Relaxed structures: In3AlAs2Sb2

A uniaxial stress strained In3AlAs2Sb2 along [0001]. Positive strain is tensile. Indices refer to the conventional cell of the ordered crystal (P3m1). The atoms and the rest of the lattice relaxed, so that the only stress is the imposed one.

In3AlAs2Sb2 (P3m1), -2% uniaxial strain along [0001], relaxed in r2SCAN (our DFT code):
{"group": "P3m1", "cell": {"a": 4.41, "c": 14.227}, "sites": [["Al", "1b", "1/3", "2/3", 0.0002], ["As", "1b", "1/3", "2/3", 0.1724], ["As", "1c", "2/3", "1/3", 0.9556], ["In", "1b", "1/3", "2/3", 0.5002], ["In", "1c", "2/3", "1/3", 0.2294], ["In", "1c", "2/3", "1/3", 0.7705], ["Sb", "1b", "1/3", "2/3", 0.6961], ["Sb", "1c", "2/3", "1/3", 0.4266]]}

In3AlAs2Sb2 (P3m1), -2% uniaxial strain along [0001], relaxed in PBEsol (our DFT code):
{"group": "P3m1", "cell": {"a": 4.396, "c": 14.138}, "sites": [["Al", "1b", "1/3", "2/3", 0.999], ["As", "1b", "1/3", "2/3", 0.1727], ["As", "1c", "2/3", "1/3", 0.9566], ["In", "1b", "1/3", "2/3", 0.5003], ["In", "1c", "2/3", "1/3", 0.2284], ["In", "1c", "2/3", "1/3", 0.7713], ["Sb", "1b", "1/3", "2/3", 0.6964], ["Sb", "1c", "2/3", "1/3", 0.4263]]}

In3AlAs2Sb2 (P3m1), -2% uniaxial strain along [0001], relaxed in GAM (VASP):
{"group": "P3m1", "cell": {"a": 4.531, "c": 14.596}, "sites": [["Al", "1b", "1/3", "2/3", 0.001], ["As", "1b", "1/3", "2/3", 0.1716], ["As", "1c", "2/3", "1/3", 0.9552], ["In", "1b", "1/3", "2/3", 0.5], ["In", "1c", "2/3", "1/3", 0.2293], ["In", "1c", "2/3", "1/3", 0.7703], ["Sb", "1b", "1/3", "2/3", 0.6965], ["Sb", "1c", "2/3", "1/3", 0.4271]]}

In3AlAs2Sb2 (P3m1), -2% uniaxial strain along [0001], relaxed in HSEsol (VASP):
{"group": "P3m1", "cell": {"a": 4.367, "c": 14.028}, "sites": [["Al", "1b", "1/3", "2/3", 0.9996], ["As", "1b", "1/3", "2/3", 0.1731], ["As", "1c", "2/3", "1/3", 0.9556], ["In", "1b", "1/3", "2/3", 0.4999], ["In", "1c", "2/3", "1/3", 0.2297], ["In", "1c", "2/3", "1/3", 0.7698], ["Sb", "1b", "1/3", "2/3", 0.6963], ["Sb", "1c", "2/3", "1/3", 0.427]]}

In3AlAs2Sb2 (P3m1), -1% uniaxial strain along [0001], relaxed in r2SCAN (our DFT code):
{"group": "P3m1", "cell": {"a": 4.399, "c": 14.372}, "sites": [["Al", "1b", "1/3", "2/3", 0.0007], ["As", "1b", "1/3", "2/3", 0.1718], ["As", "1c", "2/3", "1/3", 0.955], ["In", "1b", "1/3", "2/3", 0.5008], ["In", "1c", "2/3", "1/3", 0.23], ["In", "1c", "2/3", "1/3", 0.771], ["Sb", "1b", "1/3", "2/3", 0.6956], ["Sb", "1c", "2/3", "1/3", 0.4261]]}

In3AlAs2Sb2 (P3m1), -1% uniaxial strain along [0001], relaxed in PBEsol (our DFT code):
{"group": "P3m1", "cell": {"a": 4.385, "c": 14.282}, "sites": [["Al", "1b", "1/3", "2/3", 0.9996], ["As", "1b", "1/3", "2/3", 0.1721], ["As", "1c", "2/3", "1/3", 0.9559], ["In", "1b", "1/3", "2/3", 0.5009], ["In", "1c", "2/3", "1/3", 0.2291], ["In", "1c", "2/3", "1/3", 0.7717], ["Sb", "1b", "1/3", "2/3", 0.6959], ["Sb", "1c", "2/3", "1/3", 0.4258]]}

In3AlAs2Sb2 (P3m1), -1% uniaxial strain along [0001], relaxed in GAM (VASP):
{"group": "P3m1", "cell": {"a": 4.522, "c": 14.745}, "sites": [["Al", "1b", "1/3", "2/3", 0.0014], ["As", "1b", "1/3", "2/3", 0.1711], ["As", "1c", "2/3", "1/3", 0.9547], ["In", "1b", "1/3", "2/3", 0.5005], ["In", "1c", "2/3", "1/3", 0.2298], ["In", "1c", "2/3", "1/3", 0.7706], ["Sb", "1b", "1/3", "2/3", 0.6961], ["Sb", "1c", "2/3", "1/3", 0.4268]]}

In3AlAs2Sb2 (P3m1), -1% uniaxial strain along [0001], relaxed in HSEsol (VASP):
{"group": "P3m1", "cell": {"a": 4.356, "c": 14.171}, "sites": [["Al", "1b", "1/3", "2/3", 0.0002], ["As", "1b", "1/3", "2/3", 0.1726], ["As", "1c", "2/3", "1/3", 0.9548], ["In", "1b", "1/3", "2/3", 0.5005], ["In", "1c", "2/3", "1/3", 0.2305], ["In", "1c", "2/3", "1/3", 0.7701], ["Sb", "1b", "1/3", "2/3", 0.6957], ["Sb", "1c", "2/3", "1/3", 0.4266]]}

In3AlAs2Sb2 (P3m1), +1% uniaxial strain along [0001], relaxed in r2SCAN (our DFT code):
{"group": "P3m1", "cell": {"a": 4.38, "c": 14.662}, "sites": [["Al", "1b", "1/3", "2/3", 0.0015], ["As", "1b", "1/3", "2/3", 0.1708], ["As", "1c", "2/3", "1/3", 0.9539], ["In", "1b", "1/3", "2/3", 0.5019], ["In", "1c", "2/3", "1/3", 0.231], ["In", "1c", "2/3", "1/3", 0.7718], ["Sb", "1b", "1/3", "2/3", 0.6949], ["Sb", "1c", "2/3", "1/3", 0.4253]]}

In3AlAs2Sb2 (P3m1), +1% uniaxial strain along [0001], relaxed in PBEsol (our DFT code):
{"group": "P3m1", "cell": {"a": 4.364, "c": 14.57}, "sites": [["Al", "1b", "1/3", "2/3", 0.0004], ["As", "1b", "1/3", "2/3", 0.171], ["As", "1c", "2/3", "1/3", 0.9546], ["In", "1b", "1/3", "2/3", 0.502], ["In", "1c", "2/3", "1/3", 0.2302], ["In", "1c", "2/3", "1/3", 0.7726], ["Sb", "1b", "1/3", "2/3", 0.695], ["Sb", "1c", "2/3", "1/3", 0.4251]]}

In3AlAs2Sb2 (P3m1), +1% uniaxial strain along [0001], relaxed in GAM (VASP):
{"group": "P3m1", "cell": {"a": 4.505, "c": 15.043}, "sites": [["Al", "1b", "1/3", "2/3", 0.002], ["As", "1b", "1/3", "2/3", 0.1701], ["As", "1c", "2/3", "1/3", 0.9539], ["In", "1b", "1/3", "2/3", 0.5013], ["In", "1c", "2/3", "1/3", 0.2306], ["In", "1c", "2/3", "1/3", 0.7713], ["Sb", "1b", "1/3", "2/3", 0.6955], ["Sb", "1c", "2/3", "1/3", 0.4262]]}

In3AlAs2Sb2 (P3m1), +2% uniaxial strain along [0001], relaxed in r2SCAN (our DFT code):
{"group": "P3m1", "cell": {"a": 4.371, "c": 14.807}, "sites": [["Al", "1b", "1/3", "2/3", 0.0019], ["As", "1b", "1/3", "2/3", 0.1703], ["As", "1c", "2/3", "1/3", 0.9534], ["In", "1b", "1/3", "2/3", 0.5023], ["In", "1c", "2/3", "1/3", 0.2314], ["In", "1c", "2/3", "1/3", 0.7722], ["Sb", "1b", "1/3", "2/3", 0.6946], ["Sb", "1c", "2/3", "1/3", 0.425]]}

In3AlAs2Sb2 (P3m1), +2% uniaxial strain along [0001], relaxed in PBEsol (our DFT code):
{"group": "P3m1", "cell": {"a": 4.354, "c": 14.715}, "sites": [["Al", "1b", "1/3", "2/3", 0.0008], ["As", "1b", "1/3", "2/3", 0.1705], ["As", "1c", "2/3", "1/3", 0.954], ["In", "1b", "1/3", "2/3", 0.5025], ["In", "1c", "2/3", "1/3", 0.2308], ["In", "1c", "2/3", "1/3", 0.7729], ["Sb", "1b", "1/3", "2/3", 0.6947], ["Sb", "1c", "2/3", "1/3", 0.4248]]}

In3AlAs2Sb2 (P3m1), +2% uniaxial strain along [0001], relaxed in GAM (VASP):
{"group": "P3m1", "cell": {"a": 4.498, "c": 15.192}, "sites": [["Al", "1b", "1/3", "2/3", 0.0023], ["As", "1b", "1/3", "2/3", 0.1697], ["As", "1c", "2/3", "1/3", 0.9536], ["In", "1b", "1/3", "2/3", 0.5016], ["In", "1c", "2/3", "1/3", 0.2308], ["In", "1c", "2/3", "1/3", 0.7717], ["Sb", "1b", "1/3", "2/3", 0.6954], ["Sb", "1c", "2/3", "1/3", 0.426]]}

In3AlAs2Sb2 (P3m1), +2% uniaxial strain along [0001], other dimensions held, relaxed in r2SCAN (our DFT code):
{"group": "P3m1", "cell": {"a": 4.39, "c": 14.807}, "sites": [["Al", "1b", "1/3", "2/3", 0.0019], ["As", "1b", "1/3", "2/3", 0.1705], ["As", "1c", "2/3", "1/3", 0.9534], ["In", "1b", "1/3", "2/3", 0.5021], ["In", "1c", "2/3", "1/3", 0.2313], ["In", "1c", "2/3", "1/3", 0.7719], ["Sb", "1b", "1/3", "2/3", 0.6947], ["Sb", "1c", "2/3", "1/3", 0.4253]]}

In3AlAs2Sb2 (P3m1), +2% uniaxial strain along [0001], other dimensions held, relaxed in PBEsol (our DFT code):
{"group": "P3m1", "cell": {"a": 4.374, "c": 14.715}, "sites": [["Al", "1b", "1/3", "2/3", 0.0008], ["As", "1b", "1/3", "2/3", 0.1708], ["As", "1c", "2/3", "1/3", 0.954], ["In", "1b", "1/3", "2/3", 0.5022], ["In", "1c", "2/3", "1/3", 0.2306], ["In", "1c", "2/3", "1/3", 0.7726], ["Sb", "1b", "1/3", "2/3", 0.6949], ["Sb", "1c", "2/3", "1/3", 0.425]]}

In3AlAs2Sb2 (P3m1), +2% uniaxial strain along [0001], other dimensions held, relaxed in GAM (VASP):
{"group": "P3m1", "cell": {"a": 4.513, "c": 15.192}, "sites": [["Al", "1b", "1/3", "2/3", 0.0023], ["As", "1b", "1/3", "2/3", 0.1698], ["As", "1c", "2/3", "1/3", 0.9536], ["In", "1b", "1/3", "2/3", 0.5014], ["In", "1c", "2/3", "1/3", 0.2308], ["In", "1c", "2/3", "1/3", 0.7714], ["Sb", "1b", "1/3", "2/3", 0.6955], ["Sb", "1c", "2/3", "1/3", 0.4262]]}
